Relaxed structures: Sn2Si4C3Ge3

The amount of N in Sn2Si4C3Ge3 was varied, by putting it in place of one C atom (site 2 of 3) in cells of 36 and 24 atoms. In each cell the atoms and the lattice relaxed.

Sn2Si4C3Ge3 (P3m1), relaxed in PBE (CP2K):
{"group": "P3m1", "cell": {"a": 3.703, "c": 18.357}, "sites": [["C", "1b", "1/3", "2/3", 0.3819], ["C", "1b", "1/3", "2/3", 0.8789], ["C", "1c", "2/3", "1/3", 0.0418], ["Ge", "1a", 0, 0, 0.1956], ["Ge", "1a", 0, 0, 0.538], ["Ge", "1c", "2/3", "1/3", 0.7186], ["Si", "1a", 0, 0, 0.6687], ["Si", "1b", "1/3", "2/3", 0.4859], ["Si", "1c", "2/3", "1/3", 0.1452], ["Si", "1c", "2/3", "1/3", 0.8497], ["Sn", "1a", 0, 0, 0.3405], ["Sn", "1b", "1/3", "2/3", 0.0015]]}

N substituting for C (site 2 of 3) in Sn2Si4C3Ge3 (P3m1), 11.1% N, relaxed in r2SCAN (VASP):
{"group": "P31m", "cell": {"a": 6.358, "c": 18.097}, "sites": [["C", "1a", 0, 0, 0.1215], ["C", "2b", "1/3", "2/3", 0.1213], ["C", "2b", "1/3", "2/3", 0.6177], ["C", "3c", 0, 0.6663, 0.9586], ["Ge", "3c", 0, 0.3314, 0.4627], ["Ge", "3c", 0, 0.3321, 0.8038], ["Ge", "3c", 0, 0.6659, 0.2817], ["N", "1a", 0, 0, 0.6173], ["Si", "1a", 0, 0, 0.5157], ["Si", "2b", "1/3", "2/3", 0.5127], ["Si", "3c", 0, 0.3321, 0.3315], ["Si", "3c", 0, 0.6661, 0.8546], ["Si", "3c", 0, 0.6663, 0.1505], ["Sn", "1a", 0, 0, 0.9988], ["Sn", "2b", "1/3", "2/3", 0.9988], ["Sn", "3c", 0, 0.338, 0.6589]]}

N substituting for C (site 2 of 3) in Sn2Si4C3Ge3 (P3m1), 11.1% N, relaxed in PBEsol (VASP):
{"group": "P31m", "cell": {"a": 6.329, "c": 18.107}, "sites": [["C", "1a", 0, 0, 0.1213], ["C", "2b", "1/3", "2/3", 0.1211], ["C", "2b", "1/3", "2/3", 0.6184], ["C", "3c", 0, 0.6665, 0.9592], ["Ge", "3c", 0, 0.3302, 0.4623], ["Ge", "3c", 0, 0.3325, 0.8035], ["Ge", "3c", 0, 0.6659, 0.2802], ["N", "1a", 0, 0, 0.6189], ["Si", "1a", 0, 0, 0.5176], ["Si", "2b", "1/3", "2/3", 0.5139], ["Si", "3c", 0, 0.3321, 0.3314], ["Si", "3c", 0, 0.666, 0.1491], ["Si", "3c", 0, 0.6661, 0.855], ["Sn", "1a", 0, 0, 0.9989], ["Sn", "2b", "1/3", "2/3", 0.9988], ["Sn", "3c", 0, 0.3394, 0.6594]]}

N substituting for C (site 2 of 3) in Sn2Si4C3Ge3 (P3m1), 11.1% N, relaxed in PBE (CP2K):
{"group": "P31m", "cell": {"a": 6.43, "c": 18.339}, "sites": [["C", "1a", 0, 0, 0.1217], ["C", "2b", "1/3", "2/3", 0.1214], ["C", "2b", "1/3", "2/3", 0.6168], ["C", "3c", 0, 0.6665, 0.9581], ["Ge", "3c", 0, 0.3309, 0.4625], ["Ge", "3c", 0, 0.3327, 0.8045], ["Ge", "3c", 0, 0.6661, 0.2816], ["N", "1a", 0, 0, 0.6167], ["Si", "1a", 0, 0, 0.5159], ["Si", "2b", "1/3", "2/3", 0.5131], ["Si", "3c", 0, 0.3324, 0.3315], ["Si", "3c", 0, 0.6661, 0.1504], ["Si", "3c", 0, 0.6662, 0.8549], ["Sn", "1a", 0, 0, 0.9989], ["Sn", "2b", "1/3", "2/3", 0.9988], ["Sn", "3c", 0, 0.3401, 0.6593]]}

N substituting for C (site 2 of 3) in Sn2Si4C3Ge3 (P3m1), 16.7% N, relaxed in r2SCAN (VASP):
24
Lattice="3.6789 0 0 -1.8394 3.186 0 0 0 36.1483" pbc="T T T"
Sn 0 2.124 0.057
C 1.839 1.062 0.771
Si 1.839 1.062 2.66
Ge 0 0 3.578
Sn 0 0 6.257
N 0 2.124 6.952
Si 0 2.124 8.767
Ge 0 0 9.668
Si 0 0 12.048
Ge 1.839 1.062 12.946
Si 1.839 1.062 15.322
C 0 2.124 15.852
Sn 0 2.124 18.069
C 1.839 1.062 18.793
Si 1.839 1.062 20.678
Ge 0 0 21.595
Sn 0 0 24.215
C 0 2.124 24.956
Si 0 2.124 26.853
Ge 0 0 27.805
Si 0 0 30.174
Ge 1.839 1.062 31.078
Si 1.839 1.062 33.456
C 0 2.124 33.981

N substituting for C (site 2 of 3) in Sn2Si4C3Ge3 (P3m1), 16.7% N, relaxed in PBEsol (VASP):
24
Lattice="3.6671 0 0 -1.8336 3.1758 0 0 0 36.1027" pbc="T T T"
Sn 0 2.117 0.053
C 1.834 1.059 0.757
Si 1.834 1.059 2.645
Ge 0 0 3.573
Sn 0 0 6.235
N 0 2.117 6.919
Si 0 2.117 8.733
Ge 0 0 9.657
Si 0 0 12.032
Ge 1.834 1.059 12.954
Si 1.834 1.059 15.331
C 0 2.117 15.838
Sn 0 2.117 18.053
C 1.834 1.059 18.76
Si 1.834 1.059 20.649
Ge 0 0 21.576
Sn 0 0 24.19
C 0 2.117 24.912
Si 0 2.117 26.812
Ge 0 0 27.773
Si 0 0 30.139
Ge 1.834 1.059 31.055
Si 1.834 1.059 33.432
C 0 2.117 33.94

N substituting for C (site 2 of 3) in Sn2Si4C3Ge3 (P3m1), 16.7% N, relaxed in PBE (CP2K):
24
Lattice="3.725 0 0 -1.8625 3.226 0 0 0 36.6156" pbc="T T T"
Sn 0 2.151 0.037
C 1.863 1.075 0.77
Si 1.863 1.075 2.667
Ge 0 0 3.591
Sn 0 0 6.333
N 0 2.151 7.078
Si 0 2.151 8.906
Ge 0 0 9.816
Si 0 0 12.224
Ge 1.863 1.075 13.127
Si 1.863 1.075 15.535
C 0 2.151 16.068
Sn 0 2.151 18.315
C 1.863 1.075 19.057
Si 1.863 1.075 20.951
Ge 0 0 21.868
Sn 0 0 24.527
C 0 2.151 25.288
Si 0 2.151 27.195
Ge 0 0 28.152
Si 0 0 30.553
Ge 1.863 1.075 31.459
Si 1.863 1.075 33.869
C 0 2.151 34.398
